Relaxed structures: SnSi6C4Ge3

One point defect at a time was put into SnSi6C4Ge3: C vacancy (site 1 of 4); C vacancy (site 2 of 4); Si vacancy (site 3 of 6). The perfect cell has 42 atoms. Its lattice was held, and the atoms relaxed.

SnSi6C4Ge3 (Cm), relaxed in r2SCAN (our DFT code):
{"group": "Cm", "cell": {"a": 6.026, "b": 3.479, "c": 20.612, "beta": 95.59}, "sites": [["C", "2a", 0.069, 0.5, 0.7073], ["C", "2a", 0.2125, 0.5, 0.1377], ["C", "2a", 0.2844, 0, 0.8531], ["C", "2a", 0.3628, 0.5, 0.5888], ["Ge", "2a", 0.1489, 0, 0.4464], ["Ge", "2a", 0.4274, 0, 0.2817], ["Ge", "2a", 0.4986, 0.5, 0.9957], ["Si", "2a", 0.0369, 0, 0.111], ["Si", "2a", 0.1873, 0, 0.5621], ["Si", "2a", 0.2437, 0.5, 0.2306], ["Si", "2a", 0.3146, 0, 0.9439], ["Si", "2a", 0.3936, 0.5, 0.681], ["Si", "2a", 0.4654, 0, 0.3958], ["Sn", "2a", 0.1049, 0.5, 0.8147]]}

SnSi6C4Ge3 (Cm), relaxed in PBEsol (our DFT code):
{"group": "Cm", "cell": {"a": 5.966, "b": 3.444, "c": 20.738, "beta": 95.5}, "sites": [["C", "2a", 0.0691, 0.5, 0.7072], ["C", "2a", 0.212, 0.5, 0.1361], ["C", "2a", 0.2841, 0, 0.8523], ["C", "2a", 0.3634, 0.5, 0.5898], ["Ge", "2a", 0.1498, 0, 0.4492], ["Ge", "2a", 0.4274, 0, 0.2823], ["Ge", "2a", 0.4987, 0.5, 0.9963], ["Si", "2a", 0.037, 0, 0.1111], ["Si", "2a", 0.1883, 0, 0.5647], ["Si", "2a", 0.2427, 0.5, 0.2281], ["Si", "2a", 0.314, 0, 0.9422], ["Si", "2a", 0.3939, 0.5, 0.6817], ["Si", "2a", 0.4652, 0, 0.3954], ["Sn", "2a", 0.1045, 0.5, 0.8136]]}

SnSi6C4Ge3 (Cm), relaxed in LDA (CP2K):
{"group": "Cm", "cell": {"a": 5.92, "b": 3.418, "c": 20.471, "beta": 95.53}, "sites": [["C", "2a", 0.0694, 0.5, 0.7081], ["C", "2a", 0.2124, 0.5, 0.1366], ["C", "2a", 0.2841, 0, 0.8521], ["C", "2a", 0.3633, 0.5, 0.5897], ["Ge", "2a", 0.1493, 0, 0.448], ["Ge", "2a", 0.4271, 0, 0.2819], ["Ge", "2a", 0.4985, 0.5, 0.9956], ["Si", "2a", 0.037, 0, 0.1107], ["Si", "2a", 0.188, 0, 0.5638], ["Si", "2a", 0.2428, 0.5, 0.2291], ["Si", "2a", 0.3142, 0, 0.9426], ["Si", "2a", 0.394, 0.5, 0.6819], ["Si", "2a", 0.4651, 0, 0.3955], ["Sn", "2a", 0.1048, 0.5, 0.8143]]}

A neutral C vacancy (site 2 of 4) in SnSi6C4Ge3 (Cm), 42-atom cell, relaxed in r2SCAN (our DFT code):
41
Lattice="5.2188 -3.0131 0 5.2188 3.0131 0 -1.7396 1.0044 20.5135" pbc="T T T"
Ge 0.001 -0.001 0.098
Ge 3.48 0 0.116
Ge 6.959 -0.001 0.116
Si 3.488 -2.014 1.223
Si 1.733 1 1.224
Si 5.22 1.012 1.224
C 3.484 -2.012 3.055
C 1.737 1.002 3.057
C 5.22 1.008 3.057
Sn 1.734 -1.001 3.922
Sn 5.219 -1.013 3.923
Sn 3.487 2.013 3.923
C 1.975 -1.14 6.044
C 5.219 -0.737 6.047
C 3.248 1.875 6.047
Si 3.479 -0.001 6.508
Si 6.959 0 6.508
Si -0.006 0.003 7.489
C 3.477 0.001 8.416
C 6.957 0.001 8.416
Si 3.34 -1.929 8.761
Si 5.217 0.848 8.76
Si 1.874 1.084 8.76
Ge 3.495 -2.018 11.193
Ge 1.723 0.996 11.194
Ge 5.218 1.023 11.194
Si 1.749 -1.01 12.308
Si 5.218 -0.993 12.308
Si 3.469 2.004 12.308
Ge 1.74 -1.004 14.676
Ge 5.218 -1.007 14.677
Ge 3.48 2.011 14.677
Si 0.002 -0.001 15.757
Si 3.479 0.002 15.755
Si 6.957 -0.001 15.755
C 0.002 -0.001 17.667
C 3.479 0.001 17.666
C 6.957 -0.001 17.666
Si 3.48 -2.009 18.236
Si 1.74 1.004 18.244
Si 5.219 1.004 18.244

A neutral C vacancy (site 2 of 4) in SnSi6C4Ge3 (Cm), 42-atom cell, relaxed in PBEsol (our DFT code):
41
Lattice="5.1666 -2.9829 0 5.1666 2.9829 0 -1.7222 0.9943 20.6422" pbc="T T T"
Ge 0 0 0.093
Ge 3.445 0 0.103
Ge 6.889 -0.001 0.103
Si 3.449 -1.991 1.269
Si 1.719 0.992 1.269
Si 5.167 0.999 1.269
C 3.443 -1.988 3.105
C 1.724 0.995 3.105
C 5.167 0.993 3.105
Sn 1.712 -0.989 3.971
Sn 5.167 -1.007 3.971
Sn 3.455 1.995 3.971
C 1.843 -1.064 6.12
C 5.167 -0.856 6.121
C 3.324 1.919 6.121
Si 3.444 0 6.571
Si 6.889 0 6.571
Si -0.002 0.001 7.303
C 3.444 0 8.47
C 6.888 0 8.47
Si 3.335 -1.926 8.769
Si 5.166 0.87 8.769
Si 1.829 1.057 8.769
Ge 3.475 -2.006 11.209
Ge 1.692 0.977 11.21
Ge 5.166 1.029 11.21
Si 1.744 -1.007 12.383
Si 5.166 -0.97 12.384
Si 3.423 1.977 12.384
Ge 1.721 -0.994 14.757
Ge 5.166 -0.997 14.758
Ge 3.447 1.991 14.758
Si 0.001 -0.001 15.894
Si 3.445 0.001 15.891
Si 6.888 -0.001 15.891
C 0.001 -0.001 17.807
C 3.444 0.001 17.805
C 6.888 -0.001 17.805
Si 3.444 -1.988 18.344
Si 1.723 0.995 18.349
Si 5.167 0.994 18.349

A neutral Si vacancy (site 3 of 6) in SnSi6C4Ge3 (Cm), 42-atom cell, relaxed in r2SCAN (our DFT code):
41
Lattice="5.2188 -3.0131 0 5.2188 3.0131 0 -1.7396 1.0044 20.5135" pbc="T T T"
Ge 0.001 0 0.085
Ge 3.48 0.002 0.085
Ge 6.957 -0.001 0.085
Si 3.478 -2.008 1.152
Si 1.739 1.004 1.154
Si 5.219 1.005 1.154
C 3.478 -2.008 3.014
C 1.739 1.004 3.015
C 5.219 1.005 3.015
Sn 1.739 -1.004 3.813
Sn 5.218 -1.004 3.809
Sn 3.479 2.009 3.809
C 1.738 -1.004 6.016
C 5.218 -1.004 6.008
C 3.478 2.01 6.008
Si -0.006 0.004 6.577
Si 3.483 0.004 6.576
Si 6.957 -0.005 6.576
C -0.005 0.003 8.455
C 3.482 0.003 8.452
C 6.957 -0.004 8.452
Si 3.467 -2.002 9.048
Si 1.74 0.995 9.049
Si 5.227 1.009 9.049
Ge 3.127 -1.805 11.445
Ge 1.753 0.619 11.446
Ge 5.559 1.185 11.446
Si 5.216 -1.016 12.329
Si 3.488 2.017 12.329
Ge 1.74 -1.005 14.387
Ge 5.22 -1.006 14.724
Ge 3.481 2.009 14.724
Si 0.108 -0.062 15.756
Si 3.374 -0.062 15.754
Si 6.959 0.122 15.754
C 0.004 -0.002 17.672
C 3.477 -0.002 17.67
C 6.959 0.003 17.67
Si 3.48 -2.009 18.221
Si 1.74 1.005 18.222
Si 5.219 1.003 18.222

A neutral Si vacancy (site 3 of 6) in SnSi6C4Ge3 (Cm), 42-atom cell, relaxed in PBEsol (our DFT code):
41
Lattice="5.1666 -2.9829 0 5.1666 2.9829 0 -1.7222 0.9943 20.6422" pbc="T T T"
Ge 0.004 -0.002 0.058
Ge 3.444 0.005 0.059
Ge 6.884 -0.002 0.059
Si 3.444 -1.988 1.192
Si 1.722 0.994 1.202
Si 5.167 0.995 1.202
C 3.444 -1.988 3.05
C 1.722 0.994 3.057
C 5.167 0.995 3.057
Sn 1.723 -0.995 3.872
Sn 5.165 -0.995 3.868
Sn 3.444 1.99 3.868
C 1.723 -0.995 6.073
C 5.166 -0.994 6.065
C 3.444 1.989 6.065
Si -0.005 0.003 6.624
Si 3.449 0.002 6.624
Si 6.889 -0.005 6.624
C -0.003 0.002 8.508
C 3.448 0.002 8.509
C 6.889 -0.004 8.509
Si 3.438 -1.985 9.091
Si 1.722 0.986 9.091
Si 5.174 0.999 9.091
Ge 3.1 -1.79 11.499
Ge 1.718 0.592 11.498
Ge 5.513 1.199 11.498
Si 5.167 -0.99 12.411
Si 3.441 1.986 12.411
Ge 1.725 -0.996 14.322
Ge 5.167 -0.992 14.809
Ge 3.442 1.987 14.809
Si 0.158 -0.091 15.865
Si 3.287 -0.091 15.87
Si 6.889 0.181 15.87
C 0.011 -0.006 17.783
C 3.435 -0.006 17.786
C 6.89 0.011 17.786
Si 3.451 -1.993 18.307
Si 1.722 1.001 18.307
Si 5.161 0.991 18.307

A neutral Si vacancy (site 3 of 6) in SnSi6C4Ge3 (Cm), 42-atom cell, relaxed in LDA (CP2K):
41
Lattice="5.1271 -2.9601 0 5.1271 2.9601 0 -1.709 0.9867 20.3759" pbc="T T T"
Ge 0.003 -0.002 0.078
Ge 3.418 0.004 0.078
Ge 6.833 -0.002 0.078
Si 3.418 -1.973 1.168
Si 1.709 0.986 1.176
Si 5.128 0.987 1.176
C 3.418 -1.973 3.015
C 1.709 0.986 3.02
C 5.128 0.987 3.02
Sn 1.71 -0.987 3.803
Sn 5.127 -0.987 3.799
Sn 3.418 1.974 3.799
C 1.71 -0.987 5.97
C 5.127 -0.987 5.963
C 3.419 1.973 5.963
Si -0.004 0.002 6.524
Si 3.423 0.002 6.525
Si 6.837 -0.005 6.525
C -0.003 0.002 8.392
C 3.423 0.002 8.394
C 6.837 -0.005 8.394
Si 3.413 -1.97 8.974
Si 1.709 0.978 8.973
Si 5.135 0.991 8.973
Ge 3.091 -1.784 11.353
Ge 1.702 0.599 11.352
Ge 5.46 1.187 11.352
Si 5.128 -0.98 12.259
Si 3.413 1.969 12.259
Ge 1.709 -0.987 14.196
Ge 5.127 -0.986 14.63
Ge 3.417 1.973 14.63
Si 0.136 -0.079 15.658
Si 3.281 -0.079 15.659
Si 6.836 0.158 15.659
C 0.007 -0.004 17.558
C 3.41 -0.004 17.559
C 6.836 0.009 17.559
Si 3.422 -1.976 18.089
Si 1.709 0.992 18.089
Si 5.122 0.984 18.089
